Trigonal Rb3ScBr6 from first principles

The starting structure is a calculated one from the Open Quantum Materials Database.

Method
We optimised the atoms and lattice with plane-wave r2SCAN in our DFT code, keeping the symmetry. We then ran the hybrid HSE06 (VASP) on the result. For comparison we relaxed it with PBEsol (our DFT code) and the machine-learned potential SevenNet-0.

Computing times, on virtual CPUs of a shared AMD EPYC server
Method | k-points | One run
r2SCAN (our DFT code) | 4×4×4 | 48 s on 1 CPU
PBEsol (our DFT code) | 4×4×4 | 26 s on 1 CPU
LAK (VASP) | 4×4×4 | not given
mTASK (VASP) | 4×4×4 | not given
HSE06 (VASP) | 2×2×2 | not given
DSH (our DFT code) | 2×2×2 | 68 s on 1 CPU
HSE06+BSE (VASP) | 3×3×3 | not given
SevenNet-0 | n/a | under 1 s on 1 CPU
One run is the wall time to compute the 10-atom cell from scratch, at fixed geometry with those k-points, plus any analysis of its bands, orbitals and charges, which differs between methods. One run of DSH (our DFT code) leaves out the run for its permittivity. The time of a method with +BSE in its name includes its semilocal bands and screening, but not the run whose gap it borrows.

The formation energy's elemental references include the Br2 molecule.

Structure
The crystal is trigonal (R-3). Its primitive cell in extended XYZ format, in Å:
10
Lattice="4.204 2.4272 6.3206 -4.204 2.4272 6.3206 0 -4.8543 6.3206" pbc="T T T"
Sc 0 0 9.481
Br -0.783 2.03 11.014
Br 0.783 -2.03 7.948
Br -1.367 -1.693 11.014
Br 1.367 1.693 7.948
Br 2.15 -0.337 11.014
Br -2.15 0.337 7.948
Rb 0 0 0
Rb 0 0 5.084
Rb 0 0 13.878

Rb has 6 Br at 3.35 to 3.60 Å; Sc has 6 Br at 2.66 Å.

Stability
At 0 K, r2SCAN finds no imaginary vibration at the zone centre.

Properties
Property | r2SCAN | HSE06 | PBEsol | SevenNet-0
Band gap (eV) | 3.85 | 4.91 | 3.47 | n/a
Formation energy (eV/atom) | −2.118 | n/a | −1.897 | −1.901
Volume per atom (Å³) | 38.70 | n/a | 37.60 | 39.77
Mean static permittivity | 6.2 | n/a | 6.6 | n/a
Bulk modulus (GPa) | n/a | n/a | 13 | 14
Long-wavelength refractive index | 1.65 | n/a | 1.72 | n/a
Shear modulus (GPa) | n/a | n/a | 4 | 5

In r2SCAN the gap is indirect; the valence edge is mainly Br p; the conduction edge is mainly Sc d. The hybrid DSH in our DFT code disagrees on the band gap, giving 7.23 eV. LDA in the program VASP disagrees on the volume per atom, giving 34.80 Å³. Excitons were added by the Bethe-Salpeter equation (HSE06+BSE, in VASP), on PBEsol bands moved rigidly to the gap of HSE06. In tests, such excitons' binding energies lay up to 35% above those of published calculations. The ions are held still. In a polar crystal their screening weakens the real binding, at times severalfold if it is well under 1 eV. The equation's k-mesh and limited bands can put its refractive index 5% off, or 10% near the absorption edge. HSE06's gap is often 1 to 3 eV too narrow in a wide-gap crystal, and about 1 eV in a thin film, which puts the excitons too low by as much, and an index up to 15% too high. In HSE06+BSE, the lowest direct exciton's binding energy is 1.94 eV, the lowest bright exciton's energy is 3.33 eV and the mean refractive index at 589 nm is 1.91. The binding energy counts from the smallest direct gap, and that exciton is dark or weak.